Cubic LaTi7O12 from first principles

This crystal was modelled from LaMn7O12 (C2/m) by replacing Mn by Ti.

Structure relaxed by PBEsol in the program VASP. Also run on that structure: r2SCAN (VASP). Relaxed separately: the machine-learned potential MACE-MPA-0.

Computing times, on virtual CPUs of a shared Intel Xeon server
Method | k-points | One run
PBEsol (VASP) | 6×6×6 | 4.7 min on 8 CPUs
r2SCAN (VASP) | 6×6×6 | 5.5 min on 16 CPUs
HSE06 (VASP) | 3×3×3 | 74 min on 16 CPUs
MACE-MPA-0 | n/a | under 1 s on 1 CPU
One run is the wall time to compute the 20-atom cell from scratch, at fixed geometry with those k-points, plus any analysis of its bands, orbitals and charges, which differs between methods.

A machine-learned potential finds that this structure, once disturbed, distorts and gains at least 82 meV per atom. PBEsol often misses the gap of magnetic compounds like this one. The spins were started parallel, and another order may lie lower.

The crystal is cubic (Im-3). Its primitive cell in POSCAR format:
LaTi7O12
1.0
5.3299 -3.7688 -0.0004
5.3299 3.7688 -0.0004
-5.3295 0 5.3303
O Ti La
12 7 1
Direct
0.1808 0.1808 0.8779
0.8192 0.8192 0.1221
0.1808 0.1808 0.4837
0.8192 0.8192 0.5163
0.6971 0.3029 0.8192
0.3029 0.6971 0.1808
0.6971 0.3029 0.1808
0.3029 0.6971 0.8192
0.8779 0.5163 0.6971
0.1221 0.4837 0.3029
0.4837 0.1221 0.3029
0.5163 0.8779 0.6971
0.5 0.5 0
0 0 0.5
0.5 0.5 0.5
0 0.5 0
0.5 0 0
0 0.5 0.5
0.5 0 0.5
0 0 0

At 0 K, MACE-MPA-0 finds it unstable, with imaginary vibration at the zone centre (down to 215i cm⁻¹).

Property | Method and value
Formation energy (eV/atom) | PBEsol gives −2.924
Spin moment per atom (μB) | PBEsol gives 0.28, r2SCAN gives 0.35
Volume per atom (Å³) | PBEsol gives 10.71, MACE-MPA-0 gives 11.15
Bulk modulus (GPa) | MACE-MPA-0 gives 221

It has no band gap in PBEsol, and the states at the Fermi level are mainly Ti d. PBEsol+DMFT in the program w2dynamics has no result, as its self-consistent loop didn't settle.